Relaxed structures: SnGeSSe3

In SnGeSSe3, one S atom in 4 was replaced by Cl or Br. All runs used one cell of 24 atoms, in which the atoms and the lattice relaxed.

SnGeSSe3 (P21/m), relaxed in r2SCAN+D3(BJ) (our DFT code):
{"group": "P2_1/m", "cell": {"a": 6.15, "b": 3.675, "c": 12.684, "beta": 90.18}, "sites": [["Ge", "2e", 0.0037, 0.75, 0.3779], ["S", "2e", 0.2257, 0.25, 0.7795], ["Se", "2e", 0.2385, 0.75, 0.5438], ["Se", "2e", 0.2523, 0.25, 0.3026], ["Se", "2e", 0.2607, 0.75, 0.0405], ["Sn", "2e", 0.0009, 0.25, 0.1303]]}

SnGeSSe3 (P21/m), relaxed in rVV10 (our DFT code):
{"group": "P2_1/m", "cell": {"a": 5.942, "b": 3.792, "c": 13.03, "beta": 90.41}, "sites": [["Ge", "2e", 0.0013, 0.25, 0.6226], ["S", "2e", 0.2447, 0.25, 0.7804], ["Se", "2e", 0.2559, 0.75, 0.5433], ["Se", "2e", 0.2617, 0.25, 0.3023], ["Se", "2e", 0.2738, 0.75, 0.0432], ["Sn", "2e", 0.0063, 0.75, 0.8697]]}

SnGeSSe3 (P21/m), relaxed in vdW-DF3-opt1 (Quantum ESPRESSO):
{"group": "P2_1/m", "cell": {"a": 5.959, "b": 3.692, "c": 12.743, "beta": 90.35}, "sites": [["Ge", "2e", 0.0006, 0.25, 0.6217], ["S", "2e", 0.2428, 0.25, 0.7793], ["Se", "2e", 0.2519, 0.75, 0.5431], ["Se", "2e", 0.2584, 0.25, 0.3027], ["Se", "2e", 0.271, 0.75, 0.043], ["Sn", "2e", 0.0066, 0.75, 0.8693]]}

SnGeSSe3 (P21/m), relaxed in r2SCAN+D3(BJ)-ATM (our DFT code):
{"group": "P2_1/m", "cell": {"a": 6.204, "b": 3.679, "c": 12.694, "beta": 90.16}, "sites": [["Ge", "2e", 0.0044, 0.75, 0.3779], ["S", "2e", 0.2225, 0.25, 0.7795], ["Se", "2e", 0.2362, 0.75, 0.544], ["Se", "2e", 0.2512, 0.25, 0.3027], ["Se", "2e", 0.2589, 0.75, 0.0399], ["Sn", "2e", 0.0022, 0.25, 0.1303]]}

SnGeSSe3 (P21/m), relaxed in HSE06+D3(BJ) (our DFT code):
{"group": "P2_1/m", "cell": {"a": 5.906, "b": 3.628, "c": 12.549, "beta": 90.29}, "sites": [["Ge", "2e", 0.0003, 0.75, 0.3779], ["S", "2e", 0.2396, 0.25, 0.7792], ["Se", "2e", 0.2476, 0.75, 0.5429], ["Se", "2e", 0.256, 0.25, 0.3024], ["Se", "2e", 0.2682, 0.75, 0.0428], ["Sn", "2e", 0.0057, 0.75, 0.8698]]}

Cl substituting for S in SnGeSSe3 (P21/m), 1 in 4, relaxed in r2SCAN+D3(BJ) (our DFT code):
24
Lattice="-6.2078 3.6893 0.0323 6.2078 3.6893 -0.0323 0.0758 3.6893 -12.7273" pbc="T T T"
Se 4.673 6.434 -12.247
Se -1.535 6.478 -12.215
Sn 0.04 4.612 -11.064
Sn 0.08 8.301 -11.03
S 1.467 6.431 -9.937
S -4.741 6.482 -9.904
Se -1.508 4.612 -8.876
Se -1.472 8.301 -8.869
Ge 0.045 2.796 -7.942
Ge 0.045 6.428 -7.942
Se 1.619 8.301 -7.019
Se 1.524 4.612 -6.946
Se -1.429 2.708 -5.794
Se -1.429 6.516 -5.794
Ge 0.225 8.301 -5.057
Ge 0.004 4.612 -4.838
Se 1.523 2.714 -3.808
Se 1.523 6.509 -3.808
S -1.404 4.612 -2.779
Cl 4.641 4.612 -2.649
Sn 0.019 2.831 -1.61
Sn 0.019 6.392 -1.61
Se -4.659 4.612 -0.503
Se 1.641 4.612 -0.483

Cl substituting for S in SnGeSSe3 (P21/m), 1 in 4, relaxed in rVV10 (our DFT code):
24
Lattice="-5.9972 3.7956 0.0389 5.9972 3.7956 -0.0389 0.0848 3.7956 -13.0934" pbc="T T T"
Se 4.447 6.623 -12.58
Se -1.55 6.661 -12.541
Sn 0.097 4.745 -11.389
Sn 0.124 8.54 -11.349
S 1.543 6.619 -10.229
S -4.454 6.666 -10.19
Se -1.511 4.745 -9.16
Se -1.475 8.54 -9.133
Ge 0.08 2.882 -8.182
Ge 0.08 6.607 -8.182
Se 1.686 8.54 -7.182
Se 1.583 4.745 -7.113
Se -1.497 2.788 -5.967
Se -1.497 6.701 -5.967
Ge 0.204 8.54 -5.194
Ge -0.047 4.745 -4.965
Se 1.528 2.793 -3.914
Se 1.528 6.696 -3.914
S -1.468 4.745 -2.854
Cl 4.371 4.745 -2.759
Sn -0.005 2.917 -1.656
Sn -0.005 6.572 -1.656
Se -4.411 4.745 -0.539
Se 1.665 4.745 -0.509

Cl substituting for S in SnGeSSe3 (P21/m), 1 in 4, relaxed in vdW-DF3-opt1 (Quantum ESPRESSO):
24
Lattice="-5.9877 3.7057 0.0343 5.9877 3.7057 -0.0343 0.0771 3.7057 -12.7755" pbc="T T T"
Se 4.446 6.467 -12.27
Se -1.541 6.503 -12.236
Sn 0.089 4.632 -11.105
Sn 0.118 8.338 -11.069
S 1.526 6.463 -9.964
S -4.461 6.507 -9.93
Se -1.501 4.632 -8.922
Se -1.473 8.338 -8.906
Ge 0.065 2.806 -7.97
Ge 0.065 6.459 -7.97
Se 1.644 8.338 -7.011
Se 1.556 4.632 -6.932
Se -1.48 2.736 -5.83
Se -1.48 6.528 -5.83
Ge 0.175 8.338 -5.059
Ge -0.028 4.632 -4.853
Se 1.511 2.734 -3.832
Se 1.511 6.53 -3.832
S -1.454 4.632 -2.81
Cl 4.392 4.632 -2.717
Sn -0.002 2.847 -1.617
Sn -0.002 6.417 -1.617
Se -4.411 4.632 -0.526
Se 1.657 4.632 -0.497

Cl substituting for S in SnGeSSe3 (P21/m), 1 in 4, relaxed in r2SCAN+D3(BJ)-ATM (our DFT code):
24
Lattice="-6.259 3.6935 0.0336 6.259 3.6935 -0.0336 0.079 3.6935 -12.7381" pbc="T T T"
Se 4.725 6.441 -12.263
Se -1.534 6.486 -12.229
Sn 0.036 4.617 -11.072
Sn 0.076 8.31 -11.039
S 1.464 6.438 -9.947
S -4.795 6.489 -9.913
Se -1.51 4.617 -8.882
Se -1.475 8.31 -8.876
Ge 0.045 2.799 -7.949
Ge 0.045 6.435 -7.949
Se 1.527 4.617 -6.952
Se 1.623 8.31 -7.027
Se -1.425 2.712 -5.796
Se -1.425 6.522 -5.796
Ge 0.229 8.31 -5.064
Ge 0.009 4.617 -4.843
Se 1.527 2.716 -3.813
Se 1.527 6.518 -3.813
S -1.397 4.617 -2.784
Cl 4.695 4.617 -2.65
Sn 0.024 2.834 -1.611
Sn 0.024 6.4 -1.611
Se -4.709 4.617 -0.497
Se 1.643 4.617 -0.48

Cl substituting for S in SnGeSSe3 (P21/m), 1 in 4, relaxed in HSE06+D3(BJ) (our DFT code):
24
Lattice="-5.945 3.659 0.062 5.945 3.659 -0.062 0.1342 3.659 -12.5778" pbc="T T T"
Se -1.458 6.423 -12.054
Se 4.487 6.384 -12.116
Sn 0.121 4.574 -10.933
Sn 0.163 8.233 -10.897
S 1.526 6.376 -9.809
S -4.419 6.431 -9.747
Se -1.428 4.574 -8.773
Se -1.381 8.233 -8.761
Ge 0.101 2.775 -7.843
Ge 0.101 6.372 -7.843
Se 1.549 4.574 -6.861
Se 1.651 8.233 -6.925
Se -1.393 2.655 -5.743
Se -1.393 6.492 -5.743
Ge 0.236 8.233 -4.997
Ge 0.004 4.574 -4.788
Se 1.502 2.685 -3.757
Se 1.502 6.462 -3.757
S -1.417 4.574 -2.741
Cl 4.378 4.574 -2.672
Sn -0.008 2.811 -1.596
Sn -0.008 6.337 -1.596
Se -4.423 4.574 -0.49
Se 1.616 4.574 -0.493

Cl substituting for S in SnGeSSe3 (P21/m), 1 in 4, relaxed in PBEsol+D3 (SIESTA) (doubtful: it relaxed to a cell whose proportions differ from the given one's by over 8%):
24
Lattice="-5.6224 3.728 0.031 5.6224 3.728 -0.031 0.0655 3.728 -12.8203" pbc="T T T"
Se 4.086 6.511 -12.266
Se -1.537 6.537 -12.235
Sn 0.152 4.66 -11.149
Sn 0.155 8.388 -11.105
S -4.058 6.538 -9.964
S 1.565 6.51 -9.995
Se -1.471 4.66 -8.981
Se -1.463 8.388 -8.948
Ge 0.067 2.82 -7.997
Ge 0.067 6.5 -7.997
Se 1.63 8.388 -7.021
Se 1.551 4.66 -6.931
Se -1.514 2.774 -5.857
Se -1.514 6.546 -5.857
Ge 0.121 8.388 -5.049
Ge -0.052 4.66 -4.854
Se 1.479 2.77 -3.845
Se 1.479 6.55 -3.845
S -1.508 4.66 -2.815
Cl 4.037 4.66 -2.783
Sn -0.043 2.87 -1.624
Sn -0.043 6.45 -1.624
Se -4.043 4.66 -0.575
Se 1.641 4.66 -0.525

Br substituting for S in SnGeSSe3 (P21/m), 1 in 4, relaxed in r2SCAN+D3(BJ) (our DFT code) (doubtful):
24
Lattice="-6.2485 3.7068 0.0596 6.2485 3.7068 -0.0596 0.1358 3.7068 -12.7145" pbc="T T T"
Se 4.784 6.457 -12.257
Se -1.464 6.516 -12.198
Sn 0.1 4.633 -11.047
Sn 0.135 8.34 -11
S -4.727 6.511 -9.858
S 1.522 6.463 -9.918
Se -1.455 4.633 -8.872
Se -1.426 8.34 -8.852
Ge 0.093 2.811 -7.93
Ge 0.093 6.456 -7.93
Se 1.651 8.34 -7.002
Se 1.571 4.633 -6.923
Se -1.398 2.75 -5.808
Se -1.398 6.517 -5.808
Ge 0.224 8.34 -5.054
Ge 0.038 4.633 -4.837
Se 1.536 2.725 -3.812
Se 1.536 6.542 -3.812
S -1.372 4.633 -2.785
Br 4.542 4.633 -2.735
Sn 0.042 2.854 -1.603
Sn 0.042 6.413 -1.603
Se -4.69 4.633 -0.47
Se 1.652 4.633 -0.458

Br substituting for S in SnGeSSe3 (P21/m), 1 in 4, relaxed in rVV10 (our DFT code):
24
Lattice="-6.0643 3.8015 0.0498 6.0643 3.8015 -0.0498 0.1083 3.8015 -13.0991" pbc="T T T"
Se 4.543 6.626 -12.593
Se -1.521 6.679 -12.543
Sn 0.114 4.752 -11.388
Sn 0.135 8.553 -11.334
S 1.561 6.629 -10.226
S -4.503 6.676 -10.176
Se -1.494 4.752 -9.165
Se -1.47 8.553 -9.131
Ge 0.094 2.888 -8.182
Ge 0.094 6.616 -8.182
Se 1.693 8.553 -7.191
Se 1.607 4.752 -7.112
Se -1.479 2.816 -5.991
Se -1.479 6.688 -5.991
Ge 0.198 8.553 -5.205
Ge -0.012 4.752 -4.97
Se 1.544 2.781 -3.925
Se 1.544 6.723 -3.925
S -1.431 4.752 -2.856
Br 4.294 4.752 -2.827
Sn 0.024 2.93 -1.646
Sn 0.024 6.574 -1.646
Se -4.462 4.752 -0.514
Se 1.678 4.752 -0.471

Br substituting for S in SnGeSSe3 (P21/m), 1 in 4, relaxed in vdW-DF3-opt1 (Quantum ESPRESSO):
24
Lattice="-6.0248 3.7133 0.0391 6.0248 3.7133 -0.0391 0.0886 3.7133 -12.7943" pbc="T T T"
Se 4.507 6.475 -12.289
Se -1.518 6.522 -12.25
Sn 0.104 4.642 -11.118
Sn 0.123 8.355 -11.067
S 1.538 6.476 -9.972
S -4.487 6.52 -9.933
Se -1.486 4.642 -8.94
Se -1.467 8.355 -8.909
Ge 0.076 2.815 -7.979
Ge 0.076 6.468 -7.979
Se 1.643 8.355 -7.022
Se 1.571 4.642 -6.939
Se -1.473 2.763 -5.861
Se -1.473 6.52 -5.861
Ge 0.156 8.355 -5.073
Ge -0.009 4.642 -4.861
Se 1.517 2.726 -3.849
Se 1.517 6.557 -3.849
S -1.426 4.642 -2.807
Br 4.288 4.642 -2.773
Sn 0.025 2.862 -1.611
Sn 0.025 6.421 -1.611
Se -4.434 4.642 -0.515
Se 1.669 4.642 -0.466

Br substituting for S in SnGeSSe3 (P21/m), 1 in 4, relaxed in r2SCAN+D3(BJ)-ATM (our DFT code):
24
Lattice="-6.2966 3.7099 0.0623 6.2966 3.7099 -0.0623 0.1423 3.7099 -12.7311" pbc="T T T"
Se 4.837 6.462 -12.28
Se -1.46 6.522 -12.217
Sn 0.101 4.637 -11.061
Sn 0.136 8.347 -11.015
S -4.775 6.516 -9.869
S 1.522 6.468 -9.932
Se -1.454 4.637 -8.884
Se -1.424 8.347 -8.865
Ge 0.095 2.813 -7.94
Ge 0.095 6.462 -7.94
Se 1.657 8.347 -7.012
Se 1.575 4.637 -6.931
Se -1.392 2.754 -5.815
Se -1.392 6.521 -5.815
Ge 0.232 8.347 -5.062
Ge 0.043 4.637 -4.844
Se 1.541 2.728 -3.816
Se 1.541 6.546 -3.816
S -1.366 4.637 -2.791
Br 4.591 4.637 -2.739
Sn 0.045 2.856 -1.604
Sn 0.045 6.419 -1.604
Se -4.738 4.637 -0.464
Se 1.653 4.637 -0.456

Br substituting for S in SnGeSSe3 (P21/m), 1 in 4, relaxed in HSE06+D3(BJ) (our DFT code):
24
Lattice="-5.9756 3.6462 0.0443 5.9756 3.6462 -0.0443 0.0997 3.6462 -12.6322" pbc="T T T"
Se -1.483 6.402 -12.097
Se 4.493 6.36 -12.141
Sn 0.106 4.558 -10.979
Sn 0.124 8.204 -10.929
S 1.512 6.358 -9.852
S -4.464 6.404 -9.808
Se -1.453 4.558 -8.83
Se -1.43 8.204 -8.801
Ge 0.08 2.765 -7.882
Ge 0.08 6.351 -7.882
Se 1.54 4.558 -6.853
Se 1.628 8.204 -6.944
Se -1.417 2.695 -5.776
Se -1.417 6.421 -5.776
Ge 0.19 8.204 -5.02
Ge 0.005 4.558 -4.799
Se 1.492 2.679 -3.791
Se 1.492 6.437 -3.791
S -1.397 4.558 -2.774
Br 4.272 4.558 -2.728
Sn 0.016 2.806 -1.589
Sn 0.016 6.309 -1.589
Se -4.42 4.558 -0.498
Se 1.63 4.558 -0.457

Br substituting for S in SnGeSSe3 (P21/m), 1 in 4, relaxed in PBEsol+D3 (SIESTA) (doubtful: it relaxed to a cell whose proportions differ from the given one's by over 8%):
24
Lattice="-5.6574 3.7342 0.029 5.6574 3.7342 -0.029 0.0597 3.7342 -12.8429" pbc="T T T"
Se 4.131 6.518 -12.283
Se -1.526 6.551 -12.254
Sn 0.156 4.668 -11.167
Sn 0.14 8.402 -11.099
S -4.096 6.548 -9.976
S 1.561 6.521 -10.005
Se -1.471 4.668 -9.003
Se -1.476 8.402 -8.951
Ge 0.063 2.83 -8.011
Ge 0.063 6.506 -8.011
Se 1.611 8.402 -7.041
Se 1.555 4.668 -6.943
Se -1.523 2.803 -5.892
Se -1.523 6.532 -5.892
Ge 0.077 8.402 -5.079
Ge -0.04 4.668 -4.86
Se 1.474 2.745 -3.874
Se 1.474 6.59 -3.874
S -1.473 4.668 -2.808
Br 3.942 4.668 -2.813
Sn -0.005 2.883 -1.615
Sn -0.005 6.452 -1.615
Se -4.051 4.668 -0.568
Se 1.659 4.668 -0.481
